Relaxed structures: ZrVSe2Te2

Shear strain was applied to ZrVSe2Te2 between [010] and [001]. The strain is the decrease of the right angle between them, in hundredths of a radian. Indices refer to the conventional cell of the ordered crystal (Pm). On the hexagonal axes of the simpler crystal in which V and Zr aren't told apart, [001] is of the type <10-10> and [010] is of the type <11-20>. Only the atoms relaxed in the strained cells.

ZrVSe2Te2 (Pm), spin-polarized, relaxed in r2SCAN+rVV10 (VASP):
{"group": "Pm", "cell": {"a": 6.432, "b": 3.713, "c": 6.502, "beta": 90.47}, "sites": [["Se", "1a", 0.3502, 0, 0.7639], ["Se", "1b", 0.819, 0.5, 0.7473], ["Te", "1a", 0.657, 0, 0.2612], ["Te", "1b", 0.1751, 0.5, 0.2721], ["V", "1b", 0.4981, 0.5, 0.9829], ["Zr", "1a", 0.0006, 0, 0.9726]]}

ZrVSe2Te2 (Pm), +2.25% shear strain between [010] and [001], spin-polarized, relaxed in PBE+D3(BJ) (VASP):
6
Lattice="-0.0002 -0.0239 6.2493 3.6308 0.0407 0 0.0711 6.2963 -0.0028" pbc="T T T"
Te 3.665 4.161 1.71
Te 1.819 1.13 1.79
Se 1.883 5.143 4.566
Se 0.04 2.199 4.686
Zr 3.623 0.017 6.088
V 1.856 3.137 6.151

ZrVSe2Te2 (Pm), +4.5% shear strain between [010] and [001], spin-polarized, relaxed in PBE+D3(BJ) (VASP):
6
Lattice="-0.0005 -0.0239 6.2493 3.6308 0.0814 0 0.1421 6.2963 -0.0028" pbc="T T T"
Te 3.7 4.202 1.71
Te 1.822 1.15 1.791
Se 1.949 5.163 4.565
Se 0.08 2.198 4.687
Zr 3.614 0.058 6.087
V 1.897 3.161 6.151

ZrVSe2Te2 (Pm), +6.75% shear strain between [010] and [001], spin-polarized, relaxed in PBE+D3(BJ) (VASP):
6
Lattice="-0.0007 -0.0239 6.2493 3.6308 0.1221 -0.0001 0.2132 6.2963 -0.0028" pbc="T T T"
Te 3.736 4.242 1.711
Te 1.825 1.169 1.792
Se 2.015 5.181 4.563
Se 0.12 2.196 4.689
Zr 3.604 0.098 6.085
V 1.938 3.186 6.15

ZrVSe2Te2 (Pm), +6.75% shear strain between [010] and [001], spin-polarized, relaxed in r2SCAN+rVV10 (VASP):
6
Lattice="-0.0007 -0.0369 6.504 3.7134 0.1248 -0.0003 0.218 6.4313 -0.0155" pbc="T T T"
Te 3.827 4.339 1.688
Te 1.86 1.173 1.766
Se 2.066 5.299 4.846
Se 0.114 2.222 4.966
Zr 3.692 0.094 6.322
V 1.98 3.239 6.388
